Monoclinic In3Al2GaSe6 from first principles

In3Al2GaSe6 was modelled from InGaSe2 (Cm; itself made from InSe by substitution) by replacing 66.7% of the Ga by Al in an ordered pattern.

How was it computed?
We optimised the atoms and lattice with plane-wave PBE+D3(BJ) in our DFT code, keeping the symmetry. We then ran LDA (GPAW) on the result.

Computing times, on virtual CPUs of a shared Intel Xeon (Granite Rapids) server
Method | k-points | One run
PBE+D3(BJ) (our DFT code) | 7×7×2 | 3.8 min on 1 CPU
LDA (GPAW) | 7×7×2 | not given
One run is the wall time to compute the 12-atom cell from scratch, at fixed geometry with those k-points, plus any analysis of its bands, orbitals and charges, which differs between methods.

Where are the atoms?
data_In3Al2GaSe6
_symmetry_space_group_name_H-M 'Cm'
_symmetry_Int_Tables_number 8
_cell_length_a 11.399
_cell_length_b 3.944
_cell_length_c 13.541
_cell_angle_alpha 90
_cell_angle_beta 110.25
_cell_angle_gamma 90
loop_
_atom_site_label
_atom_site_fract_x
_atom_site_fract_y
_atom_site_fract_z
Al1 0.8749 0 0.9898
Al2 0.1346 0 0.6767
Ga1 0.1053 0 0.9842
Se1 0.3448 0 0.0936
Se2 0.6597 0 0.1992
Se3 0.3356 0 0.46
Se4 0.6517 0 0.5705
Se5 0.3464 0 0.8038
Se6 0.6496 0 0.879
In1 0.1076 0 0.3095
In2 0.8874 0 0.3487
In3 0.9024 0 0.685

What does the calculation predict?
Method | Band gap (eV) | Formation energy (eV/atom) | Volume per atom (Å³) | Bulk modulus (GPa)
PBE+D3(BJ) | 1.03 | −0.515 | 23.79 | 29
LDA | 0.92 | n/a | n/a | n/a

In PBE+D3(BJ) the gap is indirect; the valence edge is mainly Se p. Local-orbital PBEsol+D3(BJ) in the program SIESTA has no result, as its relaxation didn't settle in 14 steps. r2SCAN+rVV10 in our DFT code has no result, as it relaxes the crystal to another structure.

What is known of its stability?
At 0 K, PBE+D3(BJ) finds no imaginary vibration at the zone centre. Its PBE+D3(BJ) energy of mixing from InGaSe2 and InAlSe2 in the Cm structure is −9 meV/atom.